Relaxed structures: LaAgGa2Al

One point defect at a time was put into LaAgGa2Al: Al vacancy; Ga vacancy; Ag interstitial. The perfect cell has 25 atoms. Its lattice was held, and the atoms relaxed.

LaAgGa2Al (I-4m2), relaxed in PBEsol (GPAW):
{"group": "I-4m2", "cell": {"a": 4.259, "c": 11.03}, "sites": [["Ag", "2c", 0, 0.5, 0.25], ["Al", "2d", 0, 0.5, 0.75], ["Ga", "4e", 0, 0, 0.3876], ["La", "2a", 0, 0, 0]]}

A neutral Ag interstitial in LaAgGa2Al (I-4m2), 25-atom cell, relaxed in r2SCAN (VASP):
26
Lattice="6.453 2.151 5.5192 2.151 -6.453 -5.5192 6.453 2.151 -5.5192" pbc="T T T"
Ag 6.388 -4.099 -8.26
Al 8.604 -2.151 -8.213
Ga 8.472 -4.239 -6.645
La 6.427 -2.153 -5.44
La 10.781 -2.149 -5.44
La 6.449 2.137 -5.417
Ga 4.35 -4.446 -4.19
Ga 8.488 -4.334 -4.189
Ga 8.72 0.032 -4.189
Ga 12.858 0.144 -4.19
Ga 4.302 0 -3.996
Ag 4.367 -2.354 -2.74
Ag 8.604 -2.151 -2.7
Al 6.627 0.018 -2.728
Al 6.462 -4.106 -2.541
Al 10.746 -0.196 -2.541
Ag 8.355 2.123 -2.522
Ga 2.283 -2.214 -1.126
Ga 10.696 -2.248 -1.122
Ga 6.512 -2.054 -1.122
Ga 10.755 2.151 -0.939
La 4.302 0 -0.655
La 8.608 0.014 0.102
Ag 4.302 0 2.026
Al 8.43 2.133 2.792
Ag 6.702 0.028 2.997

A neutral Ag interstitial in LaAgGa2Al (I-4m2), 25-atom cell, relaxed in PBEsol (GPAW):
26
Lattice="6.3892 2.1297 5.5149 2.1297 -6.3892 -5.5149 6.3892 2.1297 -5.5149" pbc="T T T"
Ag 6.323 -4.059 -8.259
Al 8.519 -2.13 -8.226
Ga 8.378 -4.191 -6.642
La 6.363 -2.131 -5.425
La 10.675 -2.129 -5.425
La 6.384 2.114 -5.407
Ga 4.326 -4.415 -4.191
Ga 8.659 0.051 -4.195
Ga 12.712 0.155 -4.191
Ga 4.259 0 -3.997
Ag 4.326 -2.33 -2.744
Ag 8.519 -2.13 -2.713
Al 6.571 0.027 -2.736
Al 6.394 -4.075 -2.502
Al 10.644 -0.184 -2.502
Ag 8.284 2.11 -2.501
Ga 2.27 -2.199 -1.127
Ga 10.581 -2.243 -1.118
Ga 6.457 -2.016 -1.118
Ga 10.649 2.13 -0.951
La 4.259 0 -0.667
La 8.525 0.016 0.108
Ga 6.249 2.079 1.32
Ag 4.259 0 1.996
Al 8.337 2.102 2.779
Ag 6.624 0.02 3.014
